Relaxed structures: PbHgSe2

In PbHgSe2 at 1.5 GPa, every Pb atom was replaced by Mg, Zn or Sn. Each began in the structure of PbHgSe2, and the atoms and the lattice relaxed at 1.5 GPa within its symmetry.

PbHgSe2 (P4/mmm), at 1.5 GPa, relaxed in r2SCAN (VASP):
{"group": "P4/mmm", "cell": {"a": 4.19, "c": 5.903}, "sites": [["Hg", "1d", 0.5, 0.5, 0.5], ["Pb", "1a", 0, 0, 0], ["Se", "1b", 0, 0, 0.5], ["Se", "1c", 0.5, 0.5, 0]]}

PbHgSe2 (P4/mmm), at 1.5 GPa, relaxed in PBE (ABINIT):
{"group": "P4/mmm", "cell": {"a": 4.221, "c": 5.945}, "sites": [["Hg", "1d", 0.5, 0.5, 0.5], ["Pb", "1a", 0, 0, 0], ["Se", "1b", 0, 0, 0.5], ["Se", "1c", 0.5, 0.5, 0]]}

PbHgSe2 (P4/mmm), at 1.5 GPa, relaxed in LDA (GPAW):
{"group": "P4/mmm", "cell": {"a": 4.096, "c": 5.777}, "sites": [["Hg", "1d", 0.5, 0.5, 0.5], ["Pb", "1a", 0, 0, 0], ["Se", "1b", 0, 0, 0.5], ["Se", "1c", 0.5, 0.5, 0]]}

PbHgSe2 (P4/mmm), at 1.5 GPa, relaxed in LAK (VASP):
{"group": "P4/mmm", "cell": {"a": 4.298, "c": 6.054}, "sites": [["Hg", "1d", 0.5, 0.5, 0.5], ["Pb", "1a", 0, 0, 0], ["Se", "1b", 0, 0, 0.5], ["Se", "1c", 0.5, 0.5, 0]]}

MgHgSe2 (P4/mmm), at 1.5 GPa, relaxed in r2SCAN (VASP):
{"group": "P4/mmm", "cell": {"a": 3.95, "c": 5.62}, "sites": [["Hg", "1d", 0.5, 0.5, 0.5], ["Mg", "1a", 0, 0, 0], ["Se", "1b", 0, 0, 0.5], ["Se", "1c", 0.5, 0.5, 0]]}

MgHgSe2 (P4/mmm), at 1.5 GPa, relaxed in PBE (ABINIT):
{"group": "P4/mmm", "cell": {"a": 3.98, "c": 5.651}, "sites": [["Hg", "1d", 0.5, 0.5, 0.5], ["Mg", "1a", 0, 0, 0], ["Se", "1b", 0, 0, 0.5], ["Se", "1c", 0.5, 0.5, 0]]}

MgHgSe2 (P4/mmm), at 1.5 GPa, relaxed in LDA (GPAW):
{"group": "P4/mmm", "cell": {"a": 3.889, "c": 5.508}, "sites": [["Hg", "1d", 0.5, 0.5, 0.5], ["Mg", "1a", 0, 0, 0], ["Se", "1b", 0, 0, 0.5], ["Se", "1c", 0.5, 0.5, 0]]}

MgHgSe2 (P4/mmm), at 1.5 GPa, relaxed in LAK (VASP):
{"group": "P4/mmm", "cell": {"a": 4.015, "c": 5.714}, "sites": [["Hg", "1d", 0.5, 0.5, 0.5], ["Mg", "1a", 0, 0, 0], ["Se", "1b", 0, 0, 0.5], ["Se", "1c", 0.5, 0.5, 0]]}

ZnHgSe2 (P4/mmm), at 1.5 GPa, relaxed in r2SCAN (VASP):
{"group": "P4/mmm", "cell": {"a": 3.907, "c": 5.52}, "sites": [["Hg", "1d", 0.5, 0.5, 0.5], ["Se", "1b", 0, 0, 0.5], ["Se", "1c", 0.5, 0.5, 0], ["Zn", "1a", 0, 0, 0]]}

ZnHgSe2 (P4/mmm), at 1.5 GPa, relaxed in PBE (ABINIT):
{"group": "P4/mmm", "cell": {"a": 3.943, "c": 5.547}, "sites": [["Hg", "1d", 0.5, 0.5, 0.5], ["Se", "1b", 0, 0, 0.5], ["Se", "1c", 0.5, 0.5, 0], ["Zn", "1a", 0, 0, 0]]}

ZnHgSe2 (P4/mmm), at 1.5 GPa, relaxed in LDA (GPAW):
{"group": "P4/mmm", "cell": {"a": 3.838, "c": 5.388}, "sites": [["Hg", "1d", 0.5, 0.5, 0.5], ["Se", "1b", 0, 0, 0.5], ["Se", "1c", 0.5, 0.5, 0], ["Zn", "1a", 0, 0, 0]]}

ZnHgSe2 (P4/mmm), at 1.5 GPa, relaxed in LAK (VASP):
{"group": "P4/mmm", "cell": {"a": 3.99, "c": 5.629}, "sites": [["Hg", "1d", 0.5, 0.5, 0.5], ["Se", "1b", 0, 0, 0.5], ["Se", "1c", 0.5, 0.5, 0], ["Zn", "1a", 0, 0, 0]]}

SnHgSe2 (P4/mmm), at 1.5 GPa, relaxed in r2SCAN (VASP):
{"group": "P4/mmm", "cell": {"a": 4.118, "c": 5.822}, "sites": [["Hg", "1d", 0.5, 0.5, 0.5], ["Se", "1b", 0, 0, 0.5], ["Se", "1c", 0.5, 0.5, 0], ["Sn", "1a", 0, 0, 0]]}

SnHgSe2 (P4/mmm), at 1.5 GPa, relaxed in PBE (ABINIT):
{"group": "P4/mmm", "cell": {"a": 4.148, "c": 5.862}, "sites": [["Hg", "1d", 0.5, 0.5, 0.5], ["Se", "1b", 0, 0, 0.5], ["Se", "1c", 0.5, 0.5, 0], ["Sn", "1a", 0, 0, 0]]}

SnHgSe2 (P4/mmm), at 1.5 GPa, relaxed in LDA (GPAW):
{"group": "P4/mmm", "cell": {"a": 4.032, "c": 5.705}, "sites": [["Hg", "1d", 0.5, 0.5, 0.5], ["Se", "1b", 0, 0, 0.5], ["Se", "1c", 0.5, 0.5, 0], ["Sn", "1a", 0, 0, 0]]}

SnHgSe2 (P4/mmm), at 1.5 GPa, relaxed in LAK (VASP):
{"group": "P4/mmm", "cell": {"a": 4.22, "c": 5.97}, "sites": [["Hg", "1d", 0.5, 0.5, 0.5], ["Se", "1b", 0, 0, 0.5], ["Se", "1c", 0.5, 0.5, 0], ["Sn", "1a", 0, 0, 0]]}
